Trigonal Si4CSn3 from first principles

The starting structure is that of Si (Fd-3m), with 1/8 of the Si replaced by C and 3/8 of the Si replaced by Sn in one ordered arrangement.

Method
Structure relaxed by r2SCAN in the program VASP. Relaxed separately: PBEsol (VASP) and the machine-learned potential SevenNet-0.

Computing times, on virtual CPUs of a shared Intel Xeon server
Method | k-points | One run
r2SCAN (VASP) | 11×11×11 | 3 min on 8 CPUs
PBEsol (VASP) | 11×11×11 | 4.4 min on 2 CPUs
MS1 (VASP) | 11×11×11 | 4.3 min on 6 CPUs
TPSS (VASP) | 11×11×11 | 9 min on 2 CPUs
SevenNet-0 | n/a | under 1 s on 1 CPU
One run is the wall time to compute the 8-atom cell from scratch, at fixed geometry with those k-points, plus any analysis of its bands, orbitals and charges, which differs between methods.

A machine-learned potential finds that this structure, once disturbed, distorts and gains at least 181 meV per atom. The formation energy's elemental references include diamond-cubic C. The density of states is a broadened average over interpolated bands, and can be 20% or more from the value at the Fermi level itself.

Structure
{"space_group": "R3m (No. 160, hexagonal axes)", "abc_angstrom": [4.014, 4.014, 39.651], "angles": [90, 90, 120], "sites": [["C", "3a", 0, 0, 0.6252], ["Si", "3a", 0, 0, 0.946], ["Si", "3a", 0, 0, 0.1888], ["Si", "3a", 0, 0, 0.4316], ["Si", "3a", 0, 0, 0.3732], ["Sn", "3a", 0, 0, 0.8806], ["Sn", "3a", 0, 0, 0.1238], ["Sn", "3a", 0, 0, 0.6808]]}

Properties
Property | r2SCAN | PBEsol | SevenNet-0
Formation energy (eV/atom) | 0.592 | 0.573 | 0.565
Volume per atom (Å³) | 23.05 | 22.71 | 23.03
Bulk modulus (GPa) | n/a | n/a | 55
Density of states at E_F (states/eV per atom) | 0.13 | 0.21 | n/a

It has no band gap in r2SCAN. The tight-binding model GFN1-xTB has no result, as its cell changes shape by over a third as it relaxes.

Stability
At 0 K, SevenNet-0 finds it unstable, with imaginary vibration in a supercell of 32 atoms (down to 251i cm⁻¹). In r2SCAN it is unstable against its elements.